Relaxed structures: Pb2SeTe

Films of Pb2SeTe with (001) faces were cut to different thicknesses. Each has the bulk's composition, and bare surfaces. Indices refer to the conventional cell of the ordered crystal (P-1). On the cubic axes of the simpler crystal in which Se and Te aren't told apart, (001) is of the type {111}. The in-plane lattice was held at the bulk's, and all atoms relaxed.

The (001) surface of Pb2SeTe (P-1), 7.3 Å film, relaxed in r2SCAN:
8
Lattice="7.7638 0.0011 0 -0.0001 4.4943 0 0 0 20.0939" pbc="T T F"
Pb 2.622 0.039 6.908
Te 7.721 0.04 8.088
Se 3.836 2.287 8.307
Pb 5.15 0.04 10.047
Pb 1.268 2.286 10.047
Se 6.464 2.287 11.787
Te 2.579 0.039 12.006
Pb 7.679 0.04 13.186

The (001) surface of Pb2SeTe (P-1), 7.3 Å film, relaxed in PBEsol:
8
Lattice="7.6646 -0.0019 0 -0.0018 4.4392 0 0 0 20.0939" pbc="T T F"
Pb 2.592 0.037 6.949
Te 7.603 0.036 8.122
Se 3.81 2.257 8.328
Pb 5.085 0.037 10.047
Pb 1.251 2.258 10.047
Se 6.357 2.257 11.766
Te 2.567 0.039 11.972
Pb 7.577 0.037 13.145

The (001) surface of Pb2SeTe (P-1), 14.5 Å film, relaxed in r2SCAN:
16
Lattice="7.7638 0.0011 0 -0.0001 4.4943 0 0 0 27.3626" pbc="T T F"
Pb 2.744 0.059 6.812
Te 7.727 0.06 7.907
Se 3.745 2.306 8.285
Pb 1.103 2.306 9.785
Pb 5.268 0.059 10.173
Se 6.387 2.306 11.752
Te 2.569 0.059 11.876
Pb 3.889 2.306 13.625
Pb 7.68 0.059 13.737
Te 1.236 2.305 15.487
Se 5.182 0.059 15.61
Pb 6.301 2.306 17.189
Pb 2.702 0.059 17.578
Se 0.061 0.058 19.077
Te 3.842 2.306 19.455
Pb 1.062 2.306 20.551

The (001) surface of Pb2SeTe (P-1), 14.5 Å film, relaxed in PBEsol:
16
Lattice="7.6646 -0.0019 0 -0.0018 4.4392 0 0 0 27.3626" pbc="T T F"
Pb 2.72 0.056 6.96
Te 7.609 0.053 8.002
Se 3.75 2.276 8.423
Pb 1.095 2.276 9.887
Pb 5.212 0.055 10.225
Se 6.341 2.275 11.82
Te 2.522 0.056 11.887
Pb 7.576 0.056 13.71
Pb 3.844 2.276 13.653
Se 5.079 0.057 15.543
Te 1.234 2.278 15.476
Pb 6.209 2.277 17.138
Pb 2.661 0.058 17.476
Se 0.006 0.058 18.939
Te 3.811 2.279 19.36
Pb 1.036 2.278 20.403

The (001) surface of Pb2SeTe (P-1), 21.8 Å film, relaxed in r2SCAN:
24
Lattice="7.7638 0.0011 0 -0.0001 4.4943 0 0 0 34.6313" pbc="T T F"
Pb 2.724 0.077 6.788
Te 7.74 0.079 7.9
Se 3.759 2.325 8.261
Pb 1.13 2.324 9.79
Pb 5.197 0.078 10.129
Se 6.389 2.325 11.73
Te 2.566 0.078 11.861
Pb 7.567 0.079 13.617
Pb 3.945 2.325 13.668
Te 1.234 2.325 15.389
Se 5.141 0.078 15.568
Pb 2.537 0.078 17.316
Pb 6.419 2.326 17.316
Se 7.696 0.079 19.063
Te 3.84 2.326 19.242
Pb 5.27 0.079 21.014
Pb 1.129 2.326 20.963
Te 2.508 0.079 22.771
Se 6.449 2.326 22.901
Pb 7.641 0.08 24.502
Pb 3.944 2.326 24.841
Se 1.315 2.326 26.37
Te 5.098 0.079 26.732
Pb 2.35 0.079 27.843

The (001) surface of Pb2SeTe (P-1), 21.8 Å film, relaxed in PBEsol:
24
Lattice="7.6646 -0.0019 0 -0.0018 4.4392 0 0 0 34.6313" pbc="T T F"
Pb 2.685 0.074 6.964
Te 7.611 0.071 8.049
Se 3.75 2.294 8.418
Pb 1.123 2.294 9.934
Pb 5.142 0.073 10.217
Se 6.33 2.294 11.816
Te 2.52 0.074 11.938
Pb 7.473 0.074 13.654
Pb 3.909 2.294 13.734
Te 1.223 2.296 15.411
Se 5.067 0.075 15.596
Pb 2.505 0.076 17.316
Pb 6.336 2.295 17.316
Se 7.607 0.076 19.036
Te 3.784 2.296 19.22
Pb 1.098 2.298 20.897
Pb 5.201 0.077 20.977
Te 2.489 0.078 22.693
Se 6.342 2.296 22.816
Pb 7.532 0.077 24.414
Pb 3.885 2.298 24.697
Se 1.257 2.298 26.213
Te 5.063 0.079 26.582
Pb 2.324 0.079 27.667
